Relaxed structures: BaYAg2

Films of BaYAg2 with (110) faces were cut to different thicknesses. Each has the bulk's composition, and bare surfaces. Indices refer to the conventional cell of the ordered crystal (P4/mmm). The in-plane lattice was held at the bulk's, and all atoms relaxed.

BaYAg2 (P4/mmm), relaxed in PBEsol (VASP):
{"group": "P4/mmm", "cell": {"a": 3.745, "c": 7.672}, "sites": [["Ag", "2h", 0.5, 0.5, 0.3031], ["Ba", "1a", 0, 0, 0], ["Y", "1b", 0, 0, 0.5]]}

The (110) surface of BaYAg2 (P4/mmm), 5.3 Å film, relaxed in r2SCAN (VASP):
8
Lattice="7.8138 0 0 0 5.375 0 0 0 15.653" pbc="T T F"
Ba 0 2.687 6.212
Y 3.907 2.687 6.567
Ag 2.327 0 6.718
Ag 5.486 0 6.718
Ag 2.327 2.687 8.935
Ag 5.486 2.687 8.935
Y 3.907 0 9.086
Ba 0 0 9.441

The (110) surface of BaYAg2 (P4/mmm), 5.3 Å film, relaxed in PBEsol (VASP):
8
Lattice="7.6726 0 0 0 5.296 0 0 0 15.653" pbc="T T F"
Ba 0 2.648 6.233
Y 3.836 2.648 6.551
Ag 2.272 0 6.763
Ag 5.401 0 6.763
Ag 2.272 2.648 8.89
Ag 5.401 2.648 8.89
Y 3.836 0 9.102
Ba 0 0 9.42

The (110) surface of BaYAg2 (P4/mmm), 8.0 Å film, relaxed in r2SCAN (VASP):
12
Lattice="7.8138 0 0 0 5.375 0 0 0 18.306" pbc="T T F"
Ba 0 2.687 5.976
Ag 2.358 0 6.611
Ag 5.456 0 6.611
Y 3.907 2.687 6.644
Ba 0 0 9.153
Y 3.907 0 9.153
Ag 2.36 2.687 9.153
Ag 5.454 2.687 9.153
Ag 2.358 0 11.695
Ag 5.456 0 11.695
Y 3.907 2.687 11.662
Ba 0 2.687 12.33

The (110) surface of BaYAg2 (P4/mmm), 8.0 Å film, relaxed in PBEsol (VASP):
12
Lattice="7.6726 0 0 0 5.296 0 0 0 18.306" pbc="T T F"
Ba 0 2.648 6.082
Ag 2.303 0 6.656
Ag 5.37 0 6.656
Y 3.836 2.648 6.656
Ba 0 0 9.153
Y 3.836 0 9.153
Ag 2.304 2.648 9.153
Ag 5.368 2.648 9.153
Ag 2.303 0 11.65
Ag 5.37 0 11.65
Y 3.836 2.648 11.65
Ba 0 2.648 12.224

The (110) surface of BaYAg2 (P4/mmm), 10.6 Å film, relaxed in r2SCAN (VASP):
16
Lattice="7.8138 0 0 0 5.375 0 0 0 20.959" pbc="T T F"
Ba 0 2.687 5.968
Ag 2.392 0 6.633
Ag 5.422 0 6.633
Y 3.907 2.687 6.599
Ba 0 0 9.042
Ag 2.324 2.687 9.048
Ag 5.49 2.687 9.048
Y 3.907 0 9.208
Y 3.907 2.687 11.751
Ag 2.324 0 11.911
Ag 5.49 0 11.911
Ba 0 2.687 11.917
Ag 2.392 2.687 14.326
Ag 5.422 2.687 14.326
Y 3.907 0 14.36
Ba 0 0 14.991

The (110) surface of BaYAg2 (P4/mmm), 10.6 Å film, relaxed in PBEsol (VASP):
16
Lattice="7.6726 0 0 0 5.296 0 0 0 20.959" pbc="T T F"
Ba 0 2.648 6.11
Y 3.836 2.648 6.601
Ag 2.331 0 6.718
Ag 5.342 0 6.718
Ag 2.276 2.648 9.023
Ag 5.397 2.648 9.023
Ba 0 0 9.134
Y 3.836 0 9.231
Y 3.836 2.648 11.728
Ba 0 2.648 11.825
Ag 2.276 0 11.936
Ag 5.397 0 11.936
Ag 2.331 2.648 14.241
Ag 5.342 2.648 14.241
Y 3.836 0 14.358
Ba 0 0 14.849
